Relaxed structures: PdAuAg6

A uniaxial stress strained PdAuAg6 along [001]. Positive strain is tensile. The atoms and the rest of the lattice relaxed, so that the only stress is the imposed one.

PdAuAg6 (P4/mmm), relaxed in PBEsol (Quantum ESPRESSO):
{"group": "P4/mmm", "cell": {"a": 4.033, "c": 8.052}, "sites": [["Ag", "1c", 0.5, 0.5, 0], ["Ag", "1d", 0.5, 0.5, 0.5], ["Ag", "4i", 0, 0.5, 0.2534], ["Au", "1a", 0, 0, 0], ["Pd", "1b", 0, 0, 0.5]]}

PdAuAg6 (P4/mmm), -1% uniaxial strain along [001], relaxed in r2SCAN (VASP):
{"group": "P4/mmm", "cell": {"a": 4.099, "c": 8.076}, "sites": [["Ag", "1c", 0.5, 0.5, 0], ["Ag", "1d", 0.5, 0.5, 0.5], ["Ag", "4i", 0, 0.5, 0.2538], ["Au", "1a", 0, 0, 0], ["Pd", "1b", 0, 0, 0.5]]}

PdAuAg6 (P4/mmm), -1% uniaxial strain along [001], relaxed in PBEsol (Quantum ESPRESSO):
{"group": "P4/mmm", "cell": {"a": 4.051, "c": 7.971}, "sites": [["Ag", "1c", 0.5, 0.5, 0], ["Ag", "1d", 0.5, 0.5, 0.5], ["Ag", "4i", 0, 0.5, 0.2533], ["Au", "1a", 0, 0, 0], ["Pd", "1b", 0, 0, 0.5]]}

PdAuAg6 (P4/mmm), -2% uniaxial strain along [001], relaxed in r2SCAN (VASP):
{"group": "P4/mmm", "cell": {"a": 4.118, "c": 7.995}, "sites": [["Ag", "1c", 0.5, 0.5, 0], ["Ag", "1d", 0.5, 0.5, 0.5], ["Ag", "4i", 0, 0.5, 0.2538], ["Au", "1a", 0, 0, 0], ["Pd", "1b", 0, 0, 0.5]]}

PdAuAg6 (P4/mmm), -2% uniaxial strain along [001], relaxed in PBEsol (Quantum ESPRESSO):
{"group": "P4/mmm", "cell": {"a": 4.069, "c": 7.89}, "sites": [["Ag", "1c", 0.5, 0.5, 0], ["Ag", "1d", 0.5, 0.5, 0.5], ["Ag", "4i", 0, 0.5, 0.2533], ["Au", "1a", 0, 0, 0], ["Pd", "1b", 0, 0, 0.5]]}

PdAuAg6 (P4/mmm), -3% uniaxial strain along [001], relaxed in r2SCAN (VASP):
{"group": "P4/mmm", "cell": {"a": 4.137, "c": 7.913}, "sites": [["Ag", "1c", 0.5, 0.5, 0], ["Ag", "1d", 0.5, 0.5, 0.5], ["Ag", "4i", 0, 0.5, 0.2538], ["Au", "1a", 0, 0, 0], ["Pd", "1b", 0, 0, 0.5]]}

PdAuAg6 (P4/mmm), -3% uniaxial strain along [001], relaxed in PBEsol (Quantum ESPRESSO):
{"group": "P4/mmm", "cell": {"a": 4.089, "c": 7.81}, "sites": [["Ag", "1c", 0.5, 0.5, 0], ["Ag", "1d", 0.5, 0.5, 0.5], ["Ag", "4i", 0, 0.5, 0.2533], ["Au", "1a", 0, 0, 0], ["Pd", "1b", 0, 0, 0.5]]}

PdAuAg6 (P4/mmm), -3% uniaxial strain along [001], other dimensions held, relaxed in r2SCAN (VASP):
{"group": "P4/mmm", "cell": {"a": 4.081, "c": 7.913}, "sites": [["Ag", "1c", 0.5, 0.5, 0], ["Ag", "1d", 0.5, 0.5, 0.5], ["Ag", "4i", 0, 0.5, 0.2537], ["Au", "1a", 0, 0, 0], ["Pd", "1b", 0, 0, 0.5]]}

PdAuAg6 (P4/mmm), -3% uniaxial strain along [001], other dimensions held, relaxed in PBEsol (Quantum ESPRESSO):
{"group": "P4/mmm", "cell": {"a": 4.034, "c": 7.81}, "sites": [["Ag", "1c", 0.5, 0.5, 0], ["Ag", "1d", 0.5, 0.5, 0.5], ["Ag", "4i", 0, 0.5, 0.2533], ["Au", "1a", 0, 0, 0], ["Pd", "1b", 0, 0, 0.5]]}
